Relaxed structures: In4AlAsSb4

In In4AlAsSb4, one In atom in 12 (site 2 of 4) was replaced by Mg or Cd. All runs used one cell of 30 atoms, in which the atoms and the lattice relaxed.

In4AlAsSb4 (P1), relaxed in r2SCAN (our DFT code):
30
Lattice="-1.7438 4.5153 6.1298 1.7414 9.0268 -6.1277 -9.9902 -2.2562 -6.1205" pbc="T T T"
Sb -6.557 6.77 -10.177
In -7.149 4.514 -8.608
In -7.15 9.028 -8.608
In -2.565 9.029 -7.286
Sb -5.267 4.514 -6.484
Sb -5.268 9.028 -6.483
Sb -0.844 9.026 -5.032
In -5.587 2.258 -4.847
In -5.588 6.772 -4.846
In -5.588 11.286 -4.845
Sb -8.299 2.257 -4.049
Sb -8.3 6.771 -4.048
Al -1.169 6.77 -3.576
Al -1.17 11.284 -3.575
Sb -3.716 2.258 -2.733
Sb -3.716 6.772 -2.732
Sb -3.717 11.286 -2.731
In -8.892 4.515 -2.479
As 0.327 2.256 -1.611
As 0.326 6.77 -1.61
As 0.325 11.284 -1.609
In -4.307 4.516 -1.158
In -4.308 9.03 -1.157
Sb -7.01 4.515 -0.355
In -0.038 4.515 -0.168
In -0.038 9.029 -0.167
Sb -2.586 4.513 1.097
Sb -2.587 9.027 1.097
Al -2.912 6.771 2.553
In -1.78 4.516 5.961

In4AlAsSb4 (P1), relaxed in PBEsol (our DFT code):
30
Lattice="-1.7404 4.4876 6.1175 1.7369 8.9702 -6.1149 -9.9488 -2.2416 -6.1025" pbc="T T T"
Sb -6.527 6.728 -10.156
In -7.121 4.486 -8.584
In -7.123 8.971 -8.583
In -2.557 8.974 -7.263
Sb -5.247 4.486 -6.47
Sb -5.249 8.972 -6.469
Sb -0.835 8.969 -5.026
In -5.564 2.244 -4.824
In -5.566 6.73 -4.823
In -5.567 11.216 -4.822
Sb -8.265 2.243 -4.04
Sb -8.266 6.729 -4.039
Al -1.16 6.727 -3.571
Al -1.161 11.213 -3.57
Sb -3.699 2.246 -2.725
Sb -3.701 6.731 -2.724
Sb -3.702 11.217 -2.723
In -8.861 4.487 -2.467
As 0.329 2.242 -1.603
As 0.327 6.728 -1.602
As 0.326 11.214 -1.601
In -4.295 4.489 -1.147
In -4.296 8.975 -1.147
Sb -6.987 4.488 -0.354
In -0.036 4.487 -0.172
In -0.037 8.972 -0.171
Sb -2.573 4.484 1.089
Sb -2.575 8.97 1.09
Al -2.899 6.728 2.546
In -1.775 4.488 5.945

In4AlAsSb4 (P1), relaxed in SOGGA (VASP):
30
Lattice="-1.7356 4.4736 6.0986 1.7317 8.9417 -6.0955 -9.9172 -2.2344 -6.0826" pbc="T T T"
Sb -6.506 6.706 -10.124
In -7.101 4.47 -8.558
In -7.102 8.942 -8.557
In -2.554 8.944 -7.239
Sb -5.235 4.472 -6.45
Sb -5.236 8.944 -6.449
Sb -0.831 8.941 -5.015
In -5.546 2.237 -4.805
In -5.547 6.708 -4.804
In -5.548 11.18 -4.803
Sb -8.239 2.236 -4.028
Sb -8.24 6.707 -4.027
Al -1.153 6.706 -3.559
Al -1.154 11.178 -3.558
Sb -3.687 2.238 -2.714
Sb -3.689 6.71 -2.713
Sb -3.69 11.182 -2.712
In -8.835 4.472 -2.46
As 0.33 2.236 -1.594
As 0.329 6.708 -1.593
As 0.328 11.179 -1.592
In -4.287 4.474 -1.143
In -4.288 8.946 -1.142
Sb -6.969 4.474 -0.352
In -0.034 4.473 -0.173
In -0.036 8.945 -0.172
Sb -2.564 4.471 1.082
Sb -2.565 8.943 1.083
Al -2.887 6.708 2.538
In -1.769 4.475 5.924

In4AlAsSb4 (P1), relaxed in r2SCAN+D4 (our DFT code):
30
Lattice="-1.7375 4.4987 6.1072 1.7349 8.9937 -6.1052 -9.9544 -2.2477 -6.0981" pbc="T T T"
Sb -6.533 6.745 -10.141
In -7.125 4.497 -8.577
In -7.126 8.995 -8.576
In -2.557 8.996 -7.259
Sb -5.25 4.498 -6.461
Sb -5.251 8.995 -6.46
Sb -0.84 8.993 -5.013
In -5.565 2.25 -4.827
In -5.566 6.747 -4.826
In -5.567 11.244 -4.825
Sb -8.269 2.249 -4.035
Sb -8.27 6.747 -4.034
Al -1.164 6.745 -3.564
Al -1.164 11.242 -3.564
Sb -3.7 2.25 -2.722
Sb -3.701 6.747 -2.721
Sb -3.702 11.245 -2.721
In -8.862 4.499 -2.471
As 0.324 2.248 -1.604
As 0.323 6.745 -1.603
As 0.323 11.243 -1.602
In -4.293 4.499 -1.153
In -4.294 8.997 -1.152
Sb -6.987 4.499 -0.354
In -0.037 4.498 -0.169
In -0.038 8.996 -0.168
Sb -2.576 4.497 1.092
Sb -2.577 8.994 1.093
Al -2.9 6.746 2.542
In -1.774 4.499 5.938

In4AlAsSb4 (P1), relaxed in HSE06 (our DFT code):
30
Lattice="-1.7426 4.5117 6.1278 1.7422 9.0219 -6.1267 -9.9767 -2.2558 -6.1156" pbc="T T T"
Sb -6.545 6.766 -10.17
In -7.132 4.511 -8.602
In -7.133 9.022 -8.602
In -2.559 9.022 -7.285
Sb -5.256 4.511 -6.478
Sb -5.256 9.022 -6.477
Sb -0.84 9.022 -5.035
In -5.581 2.255 -4.845
In -5.581 6.766 -4.845
In -5.581 11.277 -4.844
Sb -8.288 2.256 -4.043
Sb -8.288 6.767 -4.043
Al -1.169 6.766 -3.577
Al -1.169 11.277 -3.577
Sb -3.714 2.256 -2.732
Sb -3.714 6.767 -2.731
Sb -3.714 11.279 -2.731
In -8.875 4.511 -2.475
As 0.33 2.255 -1.609
As 0.33 6.767 -1.609
As 0.33 11.278 -1.608
In -4.301 4.512 -1.158
In -4.301 9.023 -1.158
Sb -6.998 4.511 -0.35
In -0.036 4.511 -0.166
In -0.036 9.022 -0.166
Sb -2.582 4.511 1.092
Sb -2.582 9.022 1.093
Al -2.912 6.767 2.55
In -1.779 4.511 5.961

Mg substituting for In (site 2 of 4) in In4AlAsSb4 (P1), 1 in 12, relaxed in r2SCAN (our DFT code):
30
Lattice="-1.7488 4.5072 6.1378 1.7045 8.9764 -6.1226 -9.9799 -2.2215 -6.1399" pbc="T T T"
Sb -6.58 6.782 -10.191
In -7.157 4.52 -8.62
In -7.2 9.002 -8.57
Mg -2.6 8.979 -7.254
Sb -5.272 4.517 -6.501
Sb -5.281 9.011 -6.525
Sb -0.909 8.979 -5.04
In -5.609 6.784 -4.86
In -5.562 2.262 -4.836
In -5.609 11.204 -4.826
Sb -8.292 2.261 -4.064
Sb -8.32 6.765 -4.054
Al -1.165 6.757 -3.574
Al -1.22 11.19 -3.575
Sb -3.721 2.214 -2.728
Sb -3.736 6.757 -2.744
Sb -3.752 11.31 -2.73
In -8.896 4.506 -2.474
As 0.308 2.238 -1.616
As 0.31 6.733 -1.59
As 0.262 11.251 -1.595
In -4.309 4.479 -1.182
In -4.314 9.034 -1.189
Sb -7.013 4.509 -0.355
In -0.052 4.48 -0.158
In -0.064 8.995 -0.163
Sb -2.608 4.492 1.094
Sb -2.617 9.008 1.091
Al -2.942 6.755 2.546
In -1.815 4.506 5.995

Mg substituting for In (site 2 of 4) in In4AlAsSb4 (P1), 1 in 12, relaxed in PBEsol (our DFT code):
30
Lattice="-1.7406 4.4864 6.1071 1.6903 8.93 -6.0901 -9.9294 -2.2068 -6.1116" pbc="T T T"
Sb -6.55 6.753 -10.139
In -7.124 4.5 -8.579
In -7.178 8.96 -8.53
Mg -2.601 8.935 -7.208
Sb -5.25 4.498 -6.47
Sb -5.272 8.97 -6.493
Sb -0.906 8.931 -5.014
In -5.532 2.253 -4.814
In -5.582 6.752 -4.834
In -5.586 11.151 -4.799
Sb -8.248 2.252 -4.045
Sb -8.279 6.734 -4.035
Al -1.158 6.718 -3.555
Al -1.218 11.134 -3.56
Sb -3.705 2.2 -2.713
Sb -3.719 6.726 -2.73
Sb -3.738 11.262 -2.716
In -8.854 4.486 -2.465
As 0.307 2.226 -1.603
As 0.31 6.697 -1.571
As 0.252 11.196 -1.577
In -4.294 4.458 -1.18
In -4.299 8.993 -1.188
Sb -6.983 4.489 -0.355
In -0.051 4.455 -0.154
In -0.066 8.949 -0.159
Sb -2.598 4.469 1.083
Sb -2.61 8.964 1.079
Al -2.928 6.722 2.528
In -1.802 4.488 5.967

Mg substituting for In (site 2 of 4) in In4AlAsSb4 (P1), 1 in 12, relaxed in SOGGA (VASP):
30
Lattice="-1.7359 4.4727 6.0895 1.6832 8.9002 -6.0712 -9.9 -2.1982 -6.0944" pbc="T T T"
Sb -6.531 6.732 -10.109
In -7.107 4.487 -8.555
In -7.166 8.932 -8.509
Mg -2.602 8.906 -7.179
Sb -5.239 4.485 -6.452
Sb -5.269 8.941 -6.476
Sb -0.899 8.901 -4.999
In -5.514 2.245 -4.801
In -5.565 6.731 -4.816
In -5.571 11.116 -4.784
Sb -8.222 2.244 -4.036
Sb -8.256 6.714 -4.023
Al -1.151 6.694 -3.539
Al -1.213 11.098 -3.548
Sb -3.694 2.193 -2.705
Sb -3.71 6.707 -2.719
Sb -3.73 11.229 -2.709
In -8.83 4.471 -2.462
As 0.309 2.218 -1.596
As 0.31 6.675 -1.559
As 0.248 11.161 -1.566
In -4.286 4.444 -1.178
In -4.293 8.968 -1.183
Sb -6.966 4.475 -0.357
In -0.05 4.437 -0.154
In -0.066 8.921 -0.158
Sb -2.59 4.454 1.074
Sb -2.604 8.936 1.073
Al -2.915 6.699 2.519
In -1.793 4.475 5.949

Mg substituting for In (site 2 of 4) in In4AlAsSb4 (P1), 1 in 12, relaxed in r2SCAN+D4 (our DFT code):
30
Lattice="-1.7427 4.4904 6.1155 1.6969 8.9414 -6.0996 -9.9443 -2.2121 -6.1182" pbc="T T T"
Sb -6.558 6.756 -10.155
In -7.134 4.503 -8.589
In -7.178 8.968 -8.539
Mg -2.594 8.944 -7.224
Sb -5.255 4.5 -6.478
Sb -5.264 8.978 -6.503
Sb -0.907 8.944 -5.022
In -5.541 2.254 -4.816
In -5.588 6.759 -4.84
In -5.589 11.161 -4.806
Sb -8.263 2.253 -4.051
Sb -8.29 6.74 -4.041
Al -1.161 6.73 -3.562
Al -1.217 11.147 -3.563
Sb -3.707 2.203 -2.715
Sb -3.721 6.731 -2.734
Sb -3.738 11.27 -2.718
In -8.867 4.489 -2.466
As 0.306 2.23 -1.61
As 0.307 6.707 -1.583
As 0.258 11.208 -1.587
In -4.296 4.461 -1.177
In -4.301 9 -1.184
Sb -6.99 4.493 -0.354
In -0.052 4.462 -0.159
In -0.064 8.96 -0.163
Sb -2.598 4.475 1.09
Sb -2.609 8.973 1.087
Al -2.932 6.729 2.536
In -1.809 4.49 5.972

Mg substituting for In (site 2 of 4) in In4AlAsSb4 (P1), 1 in 12, relaxed in HSE06 (our DFT code):
30
Lattice="-1.7518 4.4657 6.1579 1.7521 8.9307 -6.157 -9.9848 -2.2337 -6.1326" pbc="T T T"
Sb -6.539 6.721 -10.215
In -7.137 4.479 -8.628
In -7.16 8.931 -8.583
Mg -2.559 8.926 -7.274
Sb -5.245 4.478 -6.516
Sb -5.237 8.933 -6.546
Sb -0.856 8.925 -5.072
In -5.599 6.734 -4.851
In -5.561 2.234 -4.835
In -5.58 11.123 -4.832
Sb -8.283 2.215 -4.062
Sb -8.301 6.692 -4.052
Al -1.143 6.723 -3.588
Al -1.172 11.127 -3.599
Sb -3.71 6.7 -2.755
Sb -3.705 11.213 -2.758
Sb -3.7 2.185 -2.748
In -8.894 4.449 -2.463
As 0.34 6.692 -1.604
As 0.311 11.18 -1.615
In -4.3 4.435 -1.171
In -4.294 8.967 -1.174
Sb -7.001 4.45 -0.355
In -0.037 4.451 -0.161
In -0.037 8.94 -0.169
Sb -2.587 4.455 1.09
Sb -2.582 8.947 1.086
Al -2.93 6.708 2.549
As -1.427 6.688 4.529
In -1.82 4.467 6.019

Cd substituting for In (site 2 of 4) in In4AlAsSb4 (P1), 1 in 12, relaxed in r2SCAN (our DFT code):
30
Lattice="-1.7475 4.5104 6.1367 1.7051 8.9847 -6.1223 -9.9819 -2.2246 -6.1405" pbc="T T T"
Sb -6.579 6.783 -10.19
In -7.161 4.521 -8.624
In -7.191 9.007 -8.576
Cd -2.595 8.988 -7.26
Sb -5.278 4.52 -6.503
Sb -5.279 9.015 -6.515
Sb -0.899 8.988 -5.038
In -5.606 6.781 -4.859
In -5.571 2.265 -4.839
In -5.608 11.221 -4.832
Sb -8.297 2.264 -4.062
Sb -8.32 6.77 -4.058
Al -1.17 6.758 -3.575
Al -1.214 11.207 -3.574
Sb -3.725 2.233 -2.733
Sb -3.736 6.763 -2.745
Sb -3.751 11.301 -2.735
In -8.898 4.512 -2.479
As 0.309 2.242 -1.613
As 0.308 6.739 -1.594
As 0.269 11.257 -1.595
In -4.313 4.489 -1.175
In -4.321 9.035 -1.181
Sb -7.016 4.516 -0.356
In -0.051 4.487 -0.158
In -0.064 9.001 -0.164
Sb -2.607 4.497 1.094
Sb -2.619 9.012 1.091
Al -2.938 6.757 2.55
In -1.807 4.509 5.99

Cd substituting for In (site 2 of 4) in In4AlAsSb4 (P1), 1 in 12, relaxed in PBEsol (our DFT code):
30
Lattice="-1.7383 4.4887 6.104 1.69 8.9366 -6.0878 -9.9262 -2.2092 -6.1102" pbc="T T T"
Sb -6.545 6.752 -10.135
In -7.126 4.5 -8.581
In -7.157 8.965 -8.529
Cd -2.59 8.943 -7.219
Sb -5.255 4.499 -6.47
Sb -5.248 8.974 -6.485
Sb -0.906 8.94 -5.021
In -5.537 2.256 -4.814
In -5.576 6.751 -4.834
In -5.578 11.163 -4.801
Sb -8.249 2.255 -4.043
Sb -8.275 6.739 -4.038
Al -1.165 6.721 -3.56
Al -1.212 11.147 -3.558
Sb -3.71 2.214 -2.71
Sb -3.72 6.729 -2.73
Sb -3.736 11.256 -2.711
In -8.85 4.491 -2.469
As 0.308 2.23 -1.598
As 0.304 6.704 -1.577
As 0.264 11.2 -1.577
In -4.297 4.467 -1.172
In -4.304 8.991 -1.18
Sb -6.984 4.494 -0.354
In -0.053 4.462 -0.155
In -0.067 8.954 -0.16
Sb -2.598 4.473 1.084
Sb -2.612 8.965 1.081
Al -2.924 6.722 2.533
In -1.795 4.488 5.961

Cd substituting for In (site 2 of 4) in In4AlAsSb4 (P1), 1 in 12, relaxed in SOGGA (VASP):
30
Lattice="-1.7335 4.4749 6.0848 1.6827 8.9069 -6.0678 -9.8947 -2.2006 -6.0913" pbc="T T T"
Sb -6.523 6.732 -10.103
In -7.108 4.488 -8.554
In -7.141 8.936 -8.502
Cd -2.589 8.915 -7.194
Sb -5.238 8.944 -6.465
Sb -5.244 4.487 -6.449
Sb -0.904 8.91 -5.009
In -5.517 2.248 -4.799
In -5.56 6.731 -4.814
In -5.561 11.127 -4.785
Sb -8.221 2.247 -4.032
Sb -8.252 6.72 -4.024
Al -1.159 6.698 -3.546
Al -1.206 11.11 -3.545
Sb -3.698 2.206 -2.701
Sb -3.71 6.71 -2.718
Sb -3.727 11.224 -2.701
In -8.825 4.476 -2.464
As 0.309 2.22 -1.589
As 0.304 6.682 -1.565
As 0.261 11.164 -1.567
In -4.287 4.454 -1.17
In -4.298 8.966 -1.175
Sb -6.965 4.48 -0.356
In -0.051 4.445 -0.156
In -0.069 8.925 -0.16
Sb -2.589 4.458 1.076
Sb -2.606 8.937 1.074
Al -2.912 6.699 2.525
In -1.787 4.474 5.943

Cd substituting for In (site 2 of 4) in In4AlAsSb4 (P1), 1 in 12, relaxed in r2SCAN+D4 (our DFT code):
30
Lattice="-1.7415 4.4935 6.1137 1.6971 8.9498 -6.0991 -9.9456 -2.2145 -6.1182" pbc="T T T"
Sb -6.557 6.759 -10.153
In -7.139 4.506 -8.593
In -7.169 8.975 -8.543
Cd -2.589 8.954 -7.231
Sb -5.261 4.504 -6.48
Sb -5.262 8.983 -6.493
Sb -0.897 8.953 -5.019
In -5.55 2.257 -4.82
In -5.586 6.757 -4.839
In -5.588 11.179 -4.81
Sb -8.266 2.257 -4.049
Sb -8.291 6.746 -4.044
Al -1.167 6.731 -3.563
Al -1.211 11.165 -3.562
Sb -3.711 2.223 -2.722
Sb -3.722 6.737 -2.734
Sb -3.737 11.26 -2.723
In -8.868 4.496 -2.47
As 0.307 2.233 -1.606
As 0.304 6.713 -1.586
As 0.265 11.215 -1.587
In -4.3 4.472 -1.171
In -4.307 9.001 -1.177
Sb -6.993 4.499 -0.356
In -0.052 4.469 -0.159
In -0.065 8.966 -0.164
Sb -2.598 4.48 1.09
Sb -2.61 8.977 1.087
Al -2.928 6.731 2.539
In -1.8 4.492 5.966

Cd substituting for In (site 2 of 4) in In4AlAsSb4 (P1), 1 in 12, relaxed in HSE06 (our DFT code):
30
Lattice="-1.7482 4.4716 6.1548 1.7506 8.946 -6.1559 -9.9878 -2.2378 -6.1352" pbc="T T T"
Sb -6.54 6.727 -10.214
In -7.141 4.484 -8.634
In -7.153 8.945 -8.593
Cd -2.559 8.941 -7.281
Sb -5.254 4.486 -6.517
Sb -5.24 8.942 -6.537
Sb -0.848 8.94 -5.068
In -5.601 6.736 -4.852
In -5.569 2.239 -4.843
In -5.579 11.149 -4.843
Sb -8.288 2.22 -4.062
Sb -8.305 6.703 -4.055
Al -1.148 6.73 -3.588
Al -1.165 11.154 -3.599
Sb -3.705 2.204 -2.757
Sb -3.713 6.71 -2.755
Sb -3.705 11.21 -2.766
In -8.894 4.457 -2.472
As 0.337 6.704 -1.606
As 0.318 11.195 -1.615
In -4.304 4.446 -1.165
In -4.3 8.974 -1.167
Sb -7.005 4.459 -0.358
In -0.034 4.46 -0.163
In -0.035 8.954 -0.171
Sb -2.585 4.464 1.089
Sb -2.582 8.959 1.086
Al -2.923 6.716 2.55
As -1.423 6.699 4.53
In -1.807 4.473 6.013
